Trigonal HgBe2P2 from first principles

This crystal was built from MgBe2P2 (P-3m1) by replacing Mg by Hg.

How was it computed?
r2SCAN: meta-GGA DFT (VASP), gave the structure
PBEsol: plane-wave DFT (ABINIT), relaxed for itself
PET-MAD-S 1.6: machine-learned potential, relaxed for itself
optB88-vdW: plane-wave DFT (VASP), relaxed for itself

Computing times, on virtual CPUs of a shared Intel Xeon server
Method | k-points | One run
r2SCAN (VASP) | 12×12×6 | not given
r2SCAN (GPAW) | 12×12×6 | 2.5 min on 2 CPUs
PBEsol (ABINIT) | 12×12×6 | not given
optB88-vdW (VASP) | 12×12×6 | not given
HSEsol (VASP) | 7×7×4 | not given
PET-MAD-S 1.6 | n/a | under 1 s on 1 CPU
One run is the wall time to compute the 5-atom cell from scratch, at fixed geometry with those k-points, plus any analysis of its bands, orbitals and charges, which differs between methods.

A machine-learned potential finds that this structure, once disturbed, distorts and gains at least 183 meV per atom. The formation energy's elemental references include orthorhombic P. The density of states is a broadened average over interpolated bands, and can be 20% or more from the value at the Fermi level itself.

Where are the atoms?
data_HgBe2P2
_symmetry_space_group_name_H-M 'P-3m1'
_symmetry_Int_Tables_number 164
_cell_length_a 3.667
_cell_length_b 3.667
_cell_length_c 6.695
_cell_angle_alpha 90
_cell_angle_beta 90
_cell_angle_gamma 120
loop_
_atom_site_label
_atom_site_fract_x
_atom_site_fract_y
_atom_site_fract_z
Be1 0.6667 0.3333 0.3845
Hg1 0 0 0
P1 0.3333 0.6667 0.2833

What is known of its stability?
At 0 K, PET-MAD-S 1.6 finds it unstable against strain.

What does the calculation predict?
Property | r2SCAN | PBEsol | PET-MAD-S 1.6 | optB88-vdW
Formation energy (eV/atom) | −0.013 | −0.017 | −0.010 | −0.037
Volume per atom (Å³) | 15.60 | 15.10 | 15.64 | 16.09
Density of states at E_F (states/eV per atom) | 0.21 | 0.22 | n/a | 0.28

It has no band gap in r2SCAN.